Relaxed structures: Ta2O5

One point defect at a time was put into Ta2O5: O vacancy (site 1 of 3); O vacancy (site 2 of 3); Ta vacancy. The perfect cell has 28 atoms. Its lattice was held, and the atoms relaxed.

A neutral O vacancy (site 1 of 3) in Ta2O5 (Pbam), 28-atom cell, relaxed in PBE (VASP):
27
Lattice="-5.7781 0 -3.6156 5.7781 0 -3.6156 0 -12.023 0" pbc="T T T"
O 0.111 -12.003 -5.591
O 2.284 -3.124 -5.643
O -0.636 -2.814 -5.554
Ta -0.845 -10.322 -5.425
O 0.593 -9.201 -5.378
Ta 2.038 -7.738 -5.448
Ta -2.067 -4.269 -5.381
Ta 0.829 -1.74 -5.449
O -2.278 -8.841 -5.333
O -2.922 -5.998 -5.311
O -1.401 -10.758 -3.616
O 4.277 -10.566 -3.616
O -4.441 -7.462 -3.616
O 1.508 -7.413 -3.616
O -1.31 -4.567 -3.616
O 4.159 -4.61 -3.616
O 1.481 -1.483 -3.616
O 0.593 -9.201 -1.853
O -2.278 -8.841 -1.898
O -2.922 -5.998 -1.92
Ta -0.845 -10.322 -1.806
Ta 2.038 -7.738 -1.783
Ta -2.067 -4.269 -1.85
Ta 0.829 -1.74 -1.782
O -0.636 -2.814 -1.677
O 0.111 -12.003 -1.64
O 2.284 -3.124 -1.588

A neutral O vacancy (site 2 of 3) in Ta2O5 (Pbam), 28-atom cell, relaxed in PBE (VASP):
27
Lattice="-5.7781 0 -3.6156 5.7781 0 -3.6156 0 -12.023 0" pbc="T T T"
O -0.202 -11.807 -5.423
Ta -1.219 -10.005 -5.423
O 0.279 -8.973 -5.423
O -2.683 -8.689 -5.423
Ta 1.974 -7.768 -5.423
Ta -1.857 -4.307 -5.423
O -0.57 -2.71 -5.423
Ta 0.669 -1.375 -5.423
O 1.332 -7.22 -3.72
O -1.093 -4.82 -3.75
O 1.517 -1.478 -3.713
O -1.582 -10.61 -3.628
O 4.196 -10.61 -3.603
O -4.446 -7.22 -3.511
O 4.686 -4.82 -3.481
O -4.261 -1.478 -3.518
Ta -0.956 -10.373 -1.808
O -2.63 -9.169 -1.808
O 0.295 -9.036 -1.808
Ta 1.643 -7.399 -1.808
O -2.381 -6.382 -1.808
O 2.689 -5.808 -1.808
Ta -1.027 -5.088 -1.808
O -0.277 -3.101 -1.808
O 2.547 -3.034 -1.808
Ta 0.997 -1.795 -1.808
O 0.025 -0.067 -1.808
